Relaxed structures: Ti3Sn6S6PSe11

A second P atom was put on Se sites at different distances from the first, in P-doped TiSn2S2Se4. All runs used one cell of 27 atoms, in which the atoms and the lattice relaxed.

Ti3Sn6S6PSe11 (Cm), relaxed in rVV10:
{"group": "Cm", "cell": {"a": 13.246, "b": 11.296, "c": 9.121, "beta": 102.57}, "sites": [["P", "2a", 0.3147, 0, 0.3391], ["S", "2a", 0.0208, 0, 0.2862], ["S", "2a", 0.3711, 0, 0.0028], ["S", "4b", 0.0275, 0.3288, 0.293], ["S", "4b", 0.3662, 0.3327, 0.9816], ["Se", "2a", 0.134, 0.5, 0.0174], ["Se", "2a", 0.1777, 0.5, 0.6379], ["Se", "2a", 0.4813, 0.5, 0.7196], ["Se", "4b", 0.131, 0.1677, 0.0107], ["Se", "4b", 0.1841, 0.1619, 0.6415], ["Se", "4b", 0.3228, 0.3351, 0.362], ["Se", "4b", 0.484, 0.1656, 0.7236], ["Sn", "2a", 0.169, 0.5, 0.3197], ["Sn", "2a", 0.3363, 0, 0.6259], ["Sn", "4b", 0.173, 0.1644, 0.3135], ["Sn", "4b", 0.331, 0.3325, 0.6692], ["Ti", "2a", 0.4891, 0.5, 0.0237], ["Ti", "4b", 0.4835, 0.164, 0.0189]]}

Ti3Sn6S6P2Se10 (P1), close pair, relaxed in rVV10:
27
Lattice="-6.4196 -5.6556 -0.2496 6.4198 -5.6556 0.2496 -2.1361 0.0001 8.9432" pbc="T T T"
S 1.685 -1.885 0.217
Se -6.789 -5.647 2.213
Se -0.393 -7.541 2.462
Se -0.37 -3.779 2.463
Sn -4.867 -7.541 2.67
Se -3.026 -5.588 3.096
Se 3.394 -3.838 3.345
Sn 1.335 -9.422 3.414
Se 3.307 -7.541 3.387
Sn 1.335 -5.659 3.413
Se -5.527 -7.541 5.432
P -5.52 -3.823 5.704
Sn -3.656 -5.643 6.018
P 0.9 -5.604 5.953
S -1.818 -7.541 6.289
Sn 2.763 -3.783 6.268
Sn 2.632 -7.541 6.383
S -1.79 -3.732 6.364
S 4.63 -5.694 6.613
Ti -8.346 -5.551 8.5
Se -3.852 -9.393 8.736
Se -3.852 -5.688 8.736
Ti -1.926 -3.875 8.749
Ti -1.877 -7.541 8.782
Se -3.82 -1.885 8.811
S -0.431 -9.397 9.007
S -0.431 -5.685 9.007

Ti3Sn6S6P2Se10 (Cm), middle pair, relaxed in rVV10:
{"group": "Cm", "cell": {"a": 12.827, "b": 11.368, "c": 9.017, "beta": 100.43}, "sites": [["P", "2a", 0.1704, 0.5, 0.6498], ["P", "2a", 0.3202, 0, 0.3338], ["S", "2a", 0.0196, 0, 0.2833], ["S", "2a", 0.371, 0, 0.9933], ["S", "4b", 0.0182, 0.326, 0.2907], ["S", "4b", 0.369, 0.3302, 0.9839], ["Se", "2a", 0.1414, 0.5, 0.0238], ["Se", "2a", 0.4813, 0.5, 0.7141], ["Se", "4b", 0.1374, 0.1688, 0.0064], ["Se", "4b", 0.1797, 0.1563, 0.6412], ["Se", "4b", 0.3196, 0.3396, 0.3642], ["Se", "4b", 0.4891, 0.1667, 0.7143], ["Sn", "2a", 0.1586, 0.5, 0.3439], ["Sn", "2a", 0.3415, 0, 0.6225], ["Sn", "4b", 0.1751, 0.1648, 0.3102], ["Sn", "4b", 0.3226, 0.3352, 0.6784], ["Ti", "2a", 0.4928, 0.5, 0.0202], ["Ti", "4b", 0.491, 0.1588, 0.0183]]}

Ti3Sn6S6P2Se10 (Cm), far pair, relaxed in rVV10:
{"group": "Cm", "cell": {"a": 13.638, "b": 11.303, "c": 8.854, "beta": 99.75}, "sites": [["P", "2a", 0.1132, 0.5, 0.9601], ["P", "2a", 0.3039, 0, 0.3215], ["S", "2a", 0.0231, 0, 0.2965], ["S", "2a", 0.3875, 0, 0.0117], ["S", "4b", 0.0488, 0.3473, 0.2839], ["S", "4b", 0.3718, 0.3326, 0.007], ["Se", "2a", 0.1761, 0.5, 0.7335], ["Se", "2a", 0.4648, 0.5, 0.7151], ["Se", "4b", 0.1291, 0.1652, 0.0003], ["Se", "4b", 0.1791, 0.1597, 0.6458], ["Se", "4b", 0.3239, 0.3318, 0.3746], ["Se", "4b", 0.4701, 0.1697, 0.7026], ["Sn", "2a", 0.2005, 0.5, 0.2439], ["Sn", "2a", 0.3291, 0, 0.6164], ["Sn", "4b", 0.1697, 0.1669, 0.3173], ["Sn", "4b", 0.3235, 0.3294, 0.6947], ["Ti", "2a", 0.0008, 0, 0.0283], ["Ti", "4b", 0.4845, 0.1746, 0.0104]]}

TiSn2S2Se4 (Cm), relaxed in rVV10:
{"group": "Cm", "cell": {"a": 13.628, "b": 3.771, "c": 9.023, "beta": 103.86}, "sites": [["S", "2a", 0.1341, 0.5, 0.0183], ["S", "2a", 0.4724, 0.5, 0.707], ["Se", "2a", 0.016, 0, 0.2785], ["Se", "2a", 0.1797, 0.5, 0.647], ["Se", "2a", 0.3137, 0, 0.364], ["Se", "2a", 0.3732, 0, 0.9866], ["Sn", "2a", 0.1637, 0.5, 0.3373], ["Sn", "2a", 0.329, 0, 0.683], ["Ti", "2a", 0.0182, 0, 0.9783]]}
